Computed properties of CrTaTe4 (Pmn21)

The starting structure is that of WTe2 (Pmn2_1), with W replaced by equal parts of Cr and Ta in one ordered arrangement.

Method
The geometry is from rev-vdW-DF2 (VASP, 500 eV cutoff) under symmetry constraints. Single-point runs followed with r2SCAN+rVV10 (VASP).

Computing times, on virtual CPUs of a shared server
Method | k-points | One run
rev-vdW-DF2 (VASP) | 9×5×3 | 3.9 min on 12 CPUs
r2SCAN+rVV10 (VASP) | 9×5×3 | 24 min on 8 CPUs
One run is the wall time to compute the 12-atom cell from scratch, at fixed geometry with those k-points, plus any analysis of its bands, orbitals and charges, which differs between methods.

The density of states is a broadened average over interpolated bands, and can be 20% or more from the value at the Fermi level itself. The spins were started parallel, and another order may lie lower.

Structure
data_CrTaTe4
_symmetry_space_group_name_H-M 'Pmn21'
_symmetry_Int_Tables_number 31
_cell_length_a 3.707
_cell_length_b 6.498
_cell_length_c 13.266
_cell_angle_alpha 90
_cell_angle_beta 90
_cell_angle_gamma 90
loop_
_atom_site_label
_atom_site_fract_x
_atom_site_fract_y
_atom_site_fract_z
Cr1 0 0.108 0.0092
Te1 0 0.0807 0.3938
Te2 0 0.4034 0.8655
Te3 0 0.7589 0.6454
Te4 0 0.7606 0.1263
Ta1 0 0.4566 0.5052

Properties
Formation energy (eV/atom): rev-vdW-DF2 gives −0.224
Spin moment per atom (μB): rev-vdW-DF2 gives 0.46, r2SCAN+rVV10 gives 0.49
Volume per atom (Å³): rev-vdW-DF2 gives 26.63
Density of states within 0.4 eV of E_F (states/eV per atom): rev-vdW-DF2 gives 0.45, r2SCAN+rVV10 gives 0.29

It has no band gap in rev-vdW-DF2, and the states at the Fermi level are mainly Ta d, Te p and Cr d.